Relaxed structures: Au3Cu5Sn8

One point defect at a time was put into Au3Cu5Sn8: Sn vacancy (site 4 of 4); Cu-on-Au antisite (site 1 of 2). The perfect cell has 48 atoms. Its lattice was held, and the atoms relaxed.

A neutral Sn vacancy (site 4 of 4) in Au3Cu5Sn8 (P-3m1), 48-atom cell, relaxed in r2SCAN:
{"group": "P31m", "cell": {"a": 7.321, "c": 20.822}, "sites": [["Au", "3c", 0, 0.6597, 0.7532], ["Au", "3c", 0, 0.6673, 0.2462], ["Au", "3c", 0, 0.6677, 0.5017], ["Cu", "3c", 0, 0.661, 0.3739], ["Cu", "3c", 0, 0.6654, 0.6267], ["Cu", "3c", 0, 0.6661, 0.9998], ["Cu", "3c", 0, 0.6672, 0.1183], ["Cu", "3c", 0, 0.6682, 0.881], ["Sn", "1a", 0, 0, 0.0591], ["Sn", "1a", 0, 0, 0.3172], ["Sn", "1a", 0, 0, 0.8205], ["Sn", "2b", "1/3", "2/3", 0.0589], ["Sn", "2b", "1/3", "2/3", 0.3164], ["Sn", "2b", "1/3", "2/3", 0.569], ["Sn", "2b", "1/3", "2/3", 0.8227], ["Sn", "3c", 0, 0.3261, 0.6825], ["Sn", "3c", 0, 0.3267, 0.4336], ["Sn", "3c", 0, 0.3331, 0.9404], ["Sn", "3c", 0, 0.3337, 0.1762]]}

A neutral Sn vacancy (site 4 of 4) in Au3Cu5Sn8 (P-3m1), 48-atom cell, relaxed in PBEsol:
{"group": "P31m", "cell": {"a": 7.284, "c": 20.676}, "sites": [["Au", "3c", 0, 0.6599, 0.7531], ["Au", "3c", 0, 0.6679, 0.2463], ["Au", "3c", 0, 0.6693, 0.5017], ["Cu", "3c", 0, 0.6614, 0.374], ["Cu", "3c", 0, 0.6661, 0.6266], ["Cu", "3c", 0, 0.6662, 0.9998], ["Cu", "3c", 0, 0.6672, 0.1184], ["Cu", "3c", 0, 0.6684, 0.8809], ["Sn", "1a", 0, 0, 0.059], ["Sn", "1a", 0, 0, 0.3173], ["Sn", "1a", 0, 0, 0.8203], ["Sn", "2b", "1/3", "2/3", 0.0589], ["Sn", "2b", "1/3", "2/3", 0.316], ["Sn", "2b", "1/3", "2/3", 0.5687], ["Sn", "2b", "1/3", "2/3", 0.8226], ["Sn", "3c", 0, 0.3266, 0.6825], ["Sn", "3c", 0, 0.3285, 0.4339], ["Sn", "3c", 0, 0.3332, 0.9405], ["Sn", "3c", 0, 0.3339, 0.1763]]}

A neutral Cu-on-Au antisite (site 1 of 2) in Au3Cu5Sn8 (P-3m1), 48-atom cell, relaxed in r2SCAN:
{"group": "P31m", "cell": {"a": 7.321, "c": 20.822}, "sites": [["Au", "1a", 0, 0, 0.4981], ["Au", "1a", 0, 0, 0.7544], ["Au", "2b", "1/3", "2/3", 0.2457], ["Au", "2b", "1/3", "2/3", 0.4988], ["Au", "2b", "1/3", "2/3", 0.7544], ["Cu", "1a", 0, 0, 0.0018], ["Cu", "1a", 0, 0, 0.1219], ["Cu", "1a", 0, 0, 0.2457], ["Cu", "1a", 0, 0, 0.3689], ["Cu", "1a", 0, 0, 0.6263], ["Cu", "1a", 0, 0, 0.8828], ["Cu", "2b", "1/3", "2/3", 0.0011], ["Cu", "2b", "1/3", "2/3", 0.1195], ["Cu", "2b", "1/3", "2/3", 0.3716], ["Cu", "2b", "1/3", "2/3", 0.6266], ["Cu", "2b", "1/3", "2/3", 0.8825], ["Sn", "3c", 0, 0.3246, 0.3114], ["Sn", "3c", 0, 0.3329, 0.8245], ["Sn", "3c", 0, 0.333, 0.568], ["Sn", "3c", 0, 0.3334, 0.0607], ["Sn", "3c", 0, 0.6667, 0.4289], ["Sn", "3c", 0, 0.667, 0.9423], ["Sn", "3c", 0, 0.6671, 0.6848], ["Sn", "3c", 0, 0.6754, 0.1793]]}

A neutral Cu-on-Au antisite (site 1 of 2) in Au3Cu5Sn8 (P-3m1), 48-atom cell, relaxed in PBEsol:
{"group": "P31m", "cell": {"a": 7.284, "c": 20.676}, "sites": [["Au", "1a", 0, 0, 0.4981], ["Au", "1a", 0, 0, 0.7544], ["Au", "2b", "1/3", "2/3", 0.2457], ["Au", "2b", "1/3", "2/3", 0.4988], ["Au", "2b", "1/3", "2/3", 0.7544], ["Cu", "1a", 0, 0, 0.0018], ["Cu", "1a", 0, 0, 0.1219], ["Cu", "1a", 0, 0, 0.2457], ["Cu", "1a", 0, 0, 0.3691], ["Cu", "1a", 0, 0, 0.6263], ["Cu", "1a", 0, 0, 0.8827], ["Cu", "2b", "1/3", "2/3", 0.0011], ["Cu", "2b", "1/3", "2/3", 0.1195], ["Cu", "2b", "1/3", "2/3", 0.3716], ["Cu", "2b", "1/3", "2/3", 0.6266], ["Cu", "2b", "1/3", "2/3", 0.8823], ["Sn", "3c", 0, 0.3245, 0.3112], ["Sn", "3c", 0, 0.333, 0.8243], ["Sn", "3c", 0, 0.3331, 0.5678], ["Sn", "3c", 0, 0.3335, 0.0607], ["Sn", "3c", 0, 0.6665, 0.4291], ["Sn", "3c", 0, 0.667, 0.9423], ["Sn", "3c", 0, 0.667, 0.6851], ["Sn", "3c", 0, 0.6753, 0.1794]]}
